Mg4Si3GeSe12 (R3)

This crystal was derived from ZnGeSe3 (R3c; itself made from ZnSnO3 by substitution) by replacing Zn by Mg, then replacing 75% of the Ge by Si in an ordered pattern.

How was it computed?
PBEsol: plane-wave DFT (Quantum ESPRESSO), gave the structure
PET-OMAD-S: machine-learned potential, relaxed for itself
PW91: plane-wave DFT (VASP), at the PBEsol geometry

Computing times, on virtual CPUs of a shared server
Method | k-points | One run
PBEsol (Quantum ESPRESSO) | 4×4×4 | 3.1 min on 8 CPUs
PW91 (VASP) | 4×4×4 | not given
PET-OMAD-S | n/a | 1.3 s on 1 CPU
One run is the wall time to compute the 20-atom cell from scratch, at fixed geometry with those k-points, plus any analysis of its bands, orbitals and charges, which differs between methods.

A machine-learned potential finds that this structure, once disturbed, distorts and gains at least 187 meV per atom.

What does the calculation predict?
Band gap (eV): PBEsol gives 0.30, PW91 gives 0.31
Formation energy (eV/atom): PBEsol gives −0.560, PET-OMAD-S gives −0.550
Volume per atom (Å³): PBEsol gives 21.33, PET-OMAD-S gives 21.29
Harmonic-mean electron mass (m_e): PW91 gives 0.179
Harmonic-mean hole mass (m_e): PW91 gives 0.56

In PBEsol the gap is indirect; the valence edge is mainly Se p; the conduction edge is mainly Se p.

What is known of its stability?
At 0 K, PET-OMAD-S finds it unstable against strain.

Where are the atoms?
The crystal is trigonal, R3 (No. 146, hexagonal axes), with a = 6.530 Å, c = 34.661 Å. Its sites are Mg 3a (0, 0, 0.8531), 3a (0, 0, 0.3548), 3a (0, 0, 0.6016), 3a (0, 0, 0.1031); Ge 3a (0, 0, 0.9946); Si 3a (0, 0, 0.4966), 3a (0, 0, 0.7475), 3a (0, 0, 0.2468); Se 9b (0.3179, 0.2863, 0.0516), 9b (0.3043, 0.3520, 0.2165), 9b (0.3813, 0.0195, 0.1341), 9b (0.2979, 0.0171, 0.2994). Mg has 6 Se at 2.64 to 2.70 Å; Si has 6 Se at 2.37 to 2.70 Å; Ge has 6 Se at 2.46 to 2.80 Å.